Trigonal InCr3O6 from first principles

The starting structure is that of InSbNi2O6 (R3), with Sb replaced by Cr, and Ni replaced by Cr.

VASP relaxed the atoms and the lattice in PBE+U, with PBE PAW potentials (O, Cr_pv, In_d), a 520 eV cutoff, Gaussian smearing of 0.05 eV, U = 3.7 eV on Cr d and 5×5×5 k-points along the computed cell's own vectors. r2SCAN was run once at that geometry, with no U, from the same starting spins. Its potential for Cr has the 3p shell in the core. The spins are collinear and spin–orbit coupling is left out, so no moment has an orbital part. An atom's moment is the part within a sphere round it, so the atoms' moments needn't add up to the cell's. In a test, such moments on V to Ni lay typically 0.2 to 0.4 μB from measured ordered moments. In a test, a search of spin orders like the one below ended with antiparallel spins for three in four known antiferromagnets, and with parallel ones for seven in eight ferromagnets.

Computing times, on virtual CPUs of a shared Intel Xeon server
Method | k-points | Work | Runs | Total CPU time
PBE+U (VASP) | 5×5×5 | 1 cell of 10 atoms, relaxed | 4 | 10 min
r2SCAN (VASP) | 5×5×5 | 1 cell of 10 atoms, fixed geometry | 1 | 10 min
A total includes any relaxation, mostly from another method's geometry, and further runs for band edges, spin states, other properties or references, whose cells and meshes can differ.

The PBE+U formation energy is against the pure elements, each relaxed by the same method but with no U on Cr. It includes the fitted corrections of Wang et al. (2021) that the Materials Project uses: −0.687 eV for each O and −1.999 eV for each Cr. In a test on known compounds, such values lay typically 0.05 eV per atom from measured enthalpies, and over 0.18 in one case of ten. It doesn't show whether the crystal is stable against other compounds.

The crystal is trigonal (R3). Its 10-atom cell in extended XYZ format, in Å:
10
Lattice="2.6076 1.5055 4.6574 -2.6076 1.5055 4.6574 0 -3.011 4.6574" pbc="T T T"
O -0.773 1.593 8.014
O -0.993 -1.466 8.014
O 1.766 -0.127 8.014
O 0.639 -1.372 5.615
O 0.869 1.24 5.615
O -1.508 0.132 5.615
Cr 0 0 13.944
Cr 0 0 7.057
Cr 0 0 4.249
In 0 0 11.041

Spin moments in μB, in the same order of atoms:
PBE+U: −0.04 −0.04 −0.04 −0.04 −0.04 −0.04 2.97 2.99 2.98 0.03
r2SCAN: −0.02 −0.02 −0.02 −0.02 −0.02 −0.02 2.92 2.95 2.92 0.04

Property | Method and value
Net spin moment of the 10-atom cell | PBE+U gives 9.00 μB, r2SCAN gives 9.00 μB
Formation energy | PBE+U gives −2.232 eV/atom
Volume | PBE+U gives 10.97 Å³ per atom

In PBE+U the state given has parallel spins, and a gap at the computed k-points. Its spins started with sizes of 4 μB on Cr. The crystal was first relaxed from a start with parallel spins, and two other patterns of signs were then tried at that geometry. The first state is the one given. The nearest other had antiparallel spins that don't cancel, with a net moment of 3.00 μB for this cell, and lay 3 meV per atom of Cr above it. So small a difference leaves the true order open. The relaxation kept the symmetry of the atoms and their starting spins. Any distortions of under 0.02 Å were then averaged out.